Relaxed structures: Ti2N2ClBr

In Ti2N2ClBr, one Cl atom in 4 was replaced by S, Se or Te. All runs used one cell of 24 atoms, in which the atoms and the lattice relaxed.

S substituting for Cl in Ti2N2ClBr (R3m), 1 in 4, spin-polarized, relaxed in PBE+D3(BJ) (VASP):
{"group": "R3m", "cell": {"a": 6.776, "c": 27.429}, "sites": [["Br", "3a", 0, 0, 0.6134], ["Br", "9b", 0.0001, 0.5, 0.613], ["Cl", "9b", 0.1671, 0.3342, 0.7239], ["N", "3a", 0, 0, 0.1965], ["N", "3a", 0, 0, 0.8022], ["N", "9b", 0.0021, 0.501, 0.1956], ["N", "9b", 0.0058, 0.5029, 0.8028], ["S", "3a", 0, 0, 0.3948], ["Ti", "3a", 0, 0, 0.1205], ["Ti", "3a", 0, 0, 0.8752], ["Ti", "9b", 0, 0.5, 0.8768], ["Ti", "9b", 0.005, 0.5025, 0.1203]]}

Se substituting for Cl in Ti2N2ClBr (R3m), 1 in 4, relaxed in PBE+D3(BJ) (VASP):
{"group": "R3m", "cell": {"a": 6.788, "c": 27.606}, "sites": [["Br", "3a", 0, 0, 0.3872], ["Br", "9b", 0.1668, 0.3335, 0.7209], ["Cl", "9b", 0, 0.5, 0.6083], ["N", "3a", 0, 0, 0.1969], ["N", "3a", 0, 0, 0.8039], ["N", "9b", 0.1675, 0.335, 0.1375], ["N", "9b", 0.1683, 0.3367, 0.5305], ["Se", "3a", 0, 0, 0.6107], ["Ti", "3a", 0, 0, 0.1244], ["Ti", "3a", 0, 0, 0.8786], ["Ti", "9b", 0.0002, 0.5001, 0.1236], ["Ti", "9b", 0.1676, 0.3352, 0.212]]}

Te substituting for Cl in Ti2N2ClBr (R3m), 1 in 4, spin-polarized, relaxed in PBE+D3(BJ) (VASP):
{"group": "R3m", "cell": {"a": 6.798, "c": 28.415}, "sites": [["Br", "3a", 0, 0, 0.1104], ["Br", "9b", 0.0013, 0.5007, 0.1095], ["Cl", "9b", 0.0004, 0.5002, 0.8945], ["N", "3a", 0, 0, 0.3045], ["N", "3a", 0, 0, 0.6952], ["N", "9b", 0.0008, 0.5004, 0.3038], ["N", "9b", 0.0012, 0.5006, 0.6956], ["Te", "3a", 0, 0, 0.882], ["Ti", "3a", 0, 0, 0.3753], ["Ti", "3a", 0, 0, 0.624], ["Ti", "9b", 0.1669, 0.3338, 0.7087], ["Ti", "9b", 0.167, 0.334, 0.9574]]}
